Relaxed structures: In7Te10

In In7Te10, one Te atom in 20 (site 2 of 5) was replaced by S or Bi. All runs used one cell of 34 atoms, in which the atoms and the lattice relaxed.

In7Te10 (R32), relaxed in r2SCAN+D4:
{"group": "R32", "cell": {"a": 15.091, "c": 19.084}, "sites": [["In", "6c", 0, 0, 0.073], ["In", "18f", 0.0021, 0.5816, 0.749], ["In", "18f", 0.0824, 0.8878, 0.2703], ["Te", "6c", 0, 0, 0.3355], ["Te", "9d", 0, 0.4041, 0], ["Te", "9e", 0, 0.8344, 0.5], ["Te", "18f", 0.0299, 0.5643, 0.397], ["Te", "18f", 0.0464, 0.1927, 0.1301]]}

S substituting for Te (site 2 of 5) in In7Te10 (R32), 1 in 20, relaxed in r2SCAN:
{"group": "C2", "cell": {"a": 15.336, "b": 15.313, "c": 10.876, "beta": 92.16}, "sites": [["In", "4c", 0.0401, 0.7139, 0.8338], ["In", "4c", 0.0403, 0.2034, 0.3308], ["In", "4c", 0.0746, 0.9991, 0.9281], ["In", "4c", 0.1247, 0.5175, 0.0726], ["In", "4c", 0.2181, 0.1347, 0.6166], ["In", "4c", 0.2318, 0.845, 0.6496], ["In", "4c", 0.2483, 0.0829, 0.2463], ["S", "2a", 0, 0.4312, 0], ["Te", "2b", 0, 0.3282, 0.5], ["Te", "4c", 0.0591, 0.8805, 0.7262], ["Te", "4c", 0.0816, 0.5874, 0.6673], ["Te", "4c", 0.1089, 0.1649, 0.8199], ["Te", "4c", 0.1211, 0.0472, 0.4257], ["Te", "4c", 0.1303, 0.7032, 0.0695], ["Te", "4c", 0.1608, 0.497, 0.3307], ["Te", "4c", 0.1751, 0.2468, 0.1666], ["Te", "4c", 0.2019, 0.7943, 0.4086], ["Te", "4c", 0.232, 0.9525, 0.0622]]}

S substituting for Te (site 2 of 5) in In7Te10 (R32), 1 in 20, relaxed in PBEsol:
{"group": "C2", "cell": {"a": 15.056, "b": 14.918, "c": 10.624, "beta": 92.52}, "sites": [["In", "4c", 0.0372, 0.7137, 0.8285], ["In", "4c", 0.0397, 0.2071, 0.328], ["In", "4c", 0.0749, 0.9986, 0.9279], ["In", "4c", 0.125, 0.5142, 0.0719], ["In", "4c", 0.2188, 0.1369, 0.6203], ["In", "4c", 0.2294, 0.8461, 0.6456], ["In", "4c", 0.2493, 0.0789, 0.2495], ["S", "2a", 0, 0.4224, 0], ["Te", "2b", 0, 0.3364, 0.5], ["Te", "4c", 0.0537, 0.8837, 0.7164], ["Te", "4c", 0.0783, 0.5841, 0.6571], ["Te", "4c", 0.1119, 0.1705, 0.8289], ["Te", "4c", 0.1173, 0.0461, 0.4291], ["Te", "4c", 0.1337, 0.704, 0.0667], ["Te", "4c", 0.156, 0.497, 0.3363], ["Te", "4c", 0.1787, 0.2469, 0.1626], ["Te", "4c", 0.1976, 0.7994, 0.3977], ["Te", "4c", 0.2323, 0.9436, 0.0641]]}

S substituting for Te (site 2 of 5) in In7Te10 (R32), 1 in 20, relaxed in r2SCAN+D4:
{"group": "C2", "cell": {"a": 15.233, "b": 15.108, "c": 10.776, "beta": 92.39}, "sites": [["In", "4c", 0.0383, 0.713, 0.8311], ["In", "4c", 0.0403, 0.2065, 0.3296], ["In", "4c", 0.0745, 0.9993, 0.9283], ["In", "4c", 0.1251, 0.5142, 0.0708], ["In", "4c", 0.2177, 0.1367, 0.6195], ["In", "4c", 0.2296, 0.8455, 0.648], ["In", "4c", 0.2486, 0.0809, 0.2487], ["S", "2a", 0, 0.4253, 0], ["Te", "2b", 0, 0.3331, 0.5], ["Te", "4c", 0.0562, 0.8816, 0.7228], ["Te", "4c", 0.0803, 0.585, 0.6633], ["Te", "4c", 0.1093, 0.1685, 0.8242], ["Te", "4c", 0.1194, 0.048, 0.4277], ["Te", "4c", 0.1313, 0.7022, 0.0674], ["Te", "4c", 0.1605, 0.4972, 0.3312], ["Te", "4c", 0.1769, 0.247, 0.1655], ["Te", "4c", 0.1999, 0.7969, 0.4042], ["Te", "4c", 0.2315, 0.9483, 0.0641]]}

Bi substituting for Te (site 2 of 5) in In7Te10 (R32), 1 in 20, relaxed in r2SCAN:
34
Lattice="7.6251 4.5184 6.5309 -7.6138 4.5541 6.4929 0.037 -8.8293 6.3437" pbc="T T T"
In -0.104 0.043 1.405
Te 0.725 -4.054 5.214
In 2.11 -1.57 5.18
In -2.348 -0.833 5.269
In 0.352 2.525 5.277
Te 3.208 2.726 5.278
Te -3.629 1.706 5.381
Te 0.098 -0.075 6.472
Bi -1.112 3.867 7.374
In 1.287 -4.459 7.994
In 3.218 3.55 8.006
In -4.522 1.275 8.057
Te -0.661 -6.264 8.97
Te -5.16 3.883 8.988
Te 5.668 2.717 9.111
Te 0.851 2.752 9.306
Te 1.198 -2.291 9.691
Te -2.593 0.139 9.654
Te 5.775 -2.427 10.255
Te -5.052 -3.597 10.357
Te -0.602 6.579 10.544
In 3.248 -3.257 11.237
In -4.488 -0.984 11.296
In 1.459 4.732 11.408
Te 4.292 1.285 12.728
Te -3.069 3.527 12.824
Te 0.049 0.166 12.904
Te 3.19 -2.456 13.988
In 0.307 -2.392 14.141
Te -3.8 -1.218 14.08
In -2.316 1.202 14.083
In 2.036 1.779 14.214
Te 0.717 4.277 14.25
In -0.004 0.298 17.963

Bi substituting for Te (site 2 of 5) in In7Te10 (R32), 1 in 20, relaxed in PBEsol:
34
Lattice="7.4021 4.3791 6.381 -7.3963 4.4066 6.3548 0.027 -8.5997 6.2379" pbc="T T T"
In -0.109 0.105 1.421
Te 0.7 -3.957 4.979
In 2.114 -1.495 5.021
In -2.235 -0.965 5.137
Te -3.677 1.465 5.06
Te 3.115 2.659 5.08
In 0.28 2.49 5.199
Te 0.113 -0.099 6.423
Bi -1.145 3.718 7.389
In 1.156 -4.251 7.813
In -4.341 1.227 7.837
In 3.17 3.343 7.837
Te -4.899 3.871 8.733
Te -0.821 -6.026 8.85
Te 5.626 2.44 8.868
Te 0.832 2.473 9.179
Te -2.378 0.086 9.398
Te 1.041 -2.102 9.56
Te 5.627 -2.182 10.065
Te -4.815 -3.655 10.183
Te -0.797 6.455 10.294
In 3.122 -3.08 11.051
In -4.27 -1.019 11.078
In 1.107 4.547 11.215
Te 4.226 0.993 12.41
Te 0.044 0.117 12.523
Te -2.843 3.513 12.483
Te 3.14 -2.421 13.839
In -2.238 1.193 13.814
In 0.282 -2.345 13.867
Te -3.707 -1.215 13.888
In 2.03 1.611 13.928
Te 0.651 4.081 14.059
In -0.02 0.345 17.625

Bi substituting for Te (site 2 of 5) in In7Te10 (R32), 1 in 20, relaxed in r2SCAN+D4:
34
Lattice="7.5481 4.4708 6.4904 -7.5123 4.4768 6.4441 0.0232 -8.7067 6.2995" pbc="T T T"
In -0.122 0.059 1.398
Te 0.724 -3.989 5.147
In 2.119 -1.516 5.12
In -2.311 -0.878 5.209
In 0.318 2.519 5.226
Te 3.167 2.695 5.214
Te -3.602 1.651 5.295
Te 0.099 -0.072 6.43
Bi -1.16 3.806 7.33
In 1.246 -4.353 7.934
In -4.436 1.254 7.99
In 3.173 3.45 7.955
Te -0.728 -6.132 8.896
Te -5.056 3.871 8.893
Te 5.633 2.617 9.027
Te 0.809 2.661 9.257
Te 1.157 -2.186 9.632
Te -2.496 0.126 9.577
Te 5.716 -2.309 10.198
Te -4.943 -3.608 10.305
Te -0.625 6.482 10.491
In 3.201 -3.162 11.177
In -4.385 -0.994 11.224
In 1.421 4.628 11.342
Te 4.315 1.19 12.667
Te -2.973 3.541 12.712
Te 0.065 0.169 12.791
Te 3.15 -2.429 13.939
Te -3.739 -1.201 14.012
In -2.27 1.222 13.996
In 0.273 -2.366 14.053
In 2.061 1.722 14.132
Te 0.727 4.209 14.187
In 0.008 0.313 17.843
